Relaxed structures: Ni3Al

Films of Ni3Al with (111) faces were cut to different thicknesses. Each has the bulk's composition, and bare surfaces. The in-plane lattice was held at the bulk's, and all atoms relaxed.

The (111) surface of Ni3Al (Pm-3m), 4.1 Å film, spin-polarized, relaxed in PBEsol (GPAW):
8
Lattice="4.983 0 0 -2.4915 4.3154 0 0 0 15.0316" pbc="T T F"
Al 0 2.877 6.401
Ni 1.263 0.729 6.564
Ni 3.72 0.729 6.564
Ni 2.492 2.857 6.564
Ni 0 1.458 8.468
Ni -1.229 3.586 8.468
Ni 1.229 3.586 8.468
Al 2.492 1.438 8.631

The (111) surface of Ni3Al (Pm-3m), 6.1 Å film, spin-polarized, relaxed in PBEsol (GPAW):
12
Lattice="4.983 0 0 -2.4915 4.3154 0 0 0 17.0633" pbc="T T F"
Ni 1.243 0.717 6.55
Ni 3.74 0.717 6.55
Al 0 2.877 6.456
Ni 2.492 2.881 6.55
Ni 0 1.438 8.532
Al 2.492 1.438 8.532
Ni -1.246 3.596 8.532
Ni 1.246 3.596 8.532
Ni -1.243 2.159 10.513
Ni 1.243 2.159 10.513
Ni 0 4.312 10.513
Al 0 0 10.607

The (111) surface of Ni3Al (Pm-3m), 8.1 Å film, spin-polarized, relaxed in PBEsol (GPAW):
16
Lattice="4.983 0 0 -2.4915 4.3154 0 0 0 19.0949" pbc="T T F"
Al 0 2.877 6.433
Ni 1.244 0.718 6.557
Ni 3.739 0.718 6.557
Ni 2.492 2.879 6.557
Ni 0 1.451 8.529
Ni -1.235 3.59 8.529
Ni 1.235 3.59 8.529
Al 2.492 1.438 8.559
Al 0 0 10.536
Ni -1.235 2.164 10.566
Ni 1.235 2.164 10.566
Ni 0 4.303 10.566
Ni 1.248 0.72 12.538
Ni 3.735 0.72 12.538
Ni 2.492 2.875 12.538
Al 0 2.877 12.662
